Relaxed structures: TiFe2Co5

One point defect at a time was put into TiFe2Co5: Fe-on-Ti antisite; Co-on-Fe antisite; Co vacancy (14-fold site). The perfect cell has 32 atoms. Its lattice was held, and the atoms relaxed.

TiFe2Co5 (I4/mmm), spin-polarized, relaxed in PBEsol:
{"group": "I4/mmm", "cell": {"a": 3.852, "c": 12.024}, "sites": [["Co", "2b", 0, 0, 0.5], ["Co", "8g", 0, 0.5, 0.1335], ["Fe", "4e", 0, 0, 0.2521], ["Ti", "2a", 0, 0, 0]]}

A neutral Fe-on-Ti antisite in TiFe2Co5 (I4/mmm), 32-atom cell, spin-polarized, relaxed in PBEsol (doubtful):
{"group": "C2/m", "cell": {"a": 10.895, "b": 10.895, "c": 6.6, "beta": 114.37}, "sites": [["Co", "4g", 0, 0.2496, 0], ["Co", "4i", 0.2496, 0, 0.9999], ["Co", "8j", 0.0574, 0.3749, 0.7324], ["Co", "8j", 0.0577, 0.1236, 0.7391], ["Co", "8j", 0.1884, 0.1236, 0.2615], ["Co", "8j", 0.1909, 0.3748, 0.267], ["Fe", "2a", 0, 0, 0], ["Fe", "4i", 0.1257, 0, 0.5056], ["Fe", "4i", 0.1273, 0.5, 0.5064], ["Fe", "8j", 0.1248, 0.2492, 0.4993], ["Ti", "2b", 0, 0.5, 0], ["Ti", "4e", 0.25, 0.25, 0]]}

A neutral Fe-on-Ti antisite in TiFe2Co5 (I4/mmm), 32-atom cell, spin-polarized, relaxed in r2SCAN (doubtful):
{"group": "C2/m", "cell": {"a": 11.297, "b": 11.297, "c": 6.528, "beta": 115.63}, "sites": [["Co", "4g", 0, 0.2496, 0], ["Co", "4i", 0.2494, 0, 0.999], ["Co", "8j", 0.0593, 0.1233, 0.7444], ["Co", "8j", 0.0596, 0.3751, 0.7389], ["Co", "8j", 0.1869, 0.1233, 0.2549], ["Co", "8j", 0.1902, 0.375, 0.2619], ["Fe", "2a", 0, 0, 0], ["Fe", "4i", 0.1251, 0, 0.5027], ["Fe", "4i", 0.1271, 0.5, 0.5057], ["Fe", "8j", 0.1239, 0.2494, 0.496], ["Ti", "2b", 0, 0.5, 0], ["Ti", "4e", 0.25, 0.25, 0]]}

A neutral Co-on-Fe antisite in TiFe2Co5 (I4/mmm), 32-atom cell, spin-polarized, relaxed in PBEsol:
32
Lattice="-1.9261 -1.9261 6.0118 7.7042 0 0 0 7.7042 0" pbc="T T T"
Ti 3.715 0.101 0.007
Co 1.986 1.895 0.021
Co 5.687 2.032 0.016
Ti 3.896 3.76 0.003
Ti 7.628 3.956 0.021
Ti 0.117 7.61 0.017
Co 5.765 0.007 1.397
Co 3.833 5.782 1.408
Co -0.02 1.928 1.526
Co 1.919 3.868 1.554
Co 1.917 0.014 1.694
Co 3.824 1.929 1.692
Co 5.756 3.862 1.686
Co -0.012 5.788 1.689
Co 3.968 -0.124 3.041
Fe -0.093 0.022 3.026
Fe 5.76 1.831 2.991
Fe 1.89 1.954 3.005
Fe 0.007 3.837 3.025
Fe 3.824 3.931 3.045
Fe 2.02 5.785 3.009
Fe 5.649 5.898 3.003
Co 1.916 0.011 4.348
Co 5.771 3.855 4.338
Co -0.014 5.785 4.335
Co 3.836 1.919 4.352
Co -0.023 1.927 4.476
Co 1.913 3.861 4.503
Co 5.767 0.011 4.627
Co 3.839 5.781 4.638
Co 3.917 3.751 6.01
Co -0.086 3.895 6.008

A neutral Co vacancy (14-fold site) in TiFe2Co5 (I4/mmm), 32-atom cell, spin-polarized, relaxed in PBEsol:
{"group": "C2/m", "cell": {"a": 10.895, "b": 10.895, "c": 6.6, "beta": 114.37}, "sites": [["Co", "2a", 0, 0, 0], ["Co", "4e", 0.25, 0.25, 0], ["Co", "8j", 0.0554, 0.124, 0.7304], ["Co", "8j", 0.0598, 0.3753, 0.7406], ["Co", "8j", 0.189, 0.3745, 0.2598], ["Co", "8j", 0.1908, 0.1235, 0.2694], ["Fe", "4i", 0.1221, 0.5, 0.4947], ["Fe", "4i", 0.1279, 0, 0.5044], ["Fe", "8j", 0.1269, 0.2515, 0.508], ["Ti", "4g", 0, 0.2458, 0], ["Ti", "4i", 0.2459, 0, 0.9998]]}

A neutral Co vacancy (14-fold site) in TiFe2Co5 (I4/mmm), 32-atom cell, spin-polarized, relaxed in r2SCAN (doubtful):
{"group": "C2/m", "cell": {"a": 11.297, "b": 11.297, "c": 6.528, "beta": 115.63}, "sites": [["Co", "2a", 0, 0, 0], ["Co", "4e", 0.25, 0.25, 0], ["Co", "8j", 0.0609, 0.3742, 0.7388], ["Co", "8j", 0.061, 0.1254, 0.7414], ["Co", "8j", 0.1896, 0.1253, 0.257], ["Co", "8j", 0.1921, 0.374, 0.263], ["Fe", "4i", 0.1227, 0.5, 0.4926], ["Fe", "4i", 0.1238, 0, 0.4938], ["Fe", "8j", 0.1259, 0.2506, 0.5038], ["Ti", "4g", 0, 0.2526, 0], ["Ti", "4i", 0.2474, 0.5, 0.9999]]}
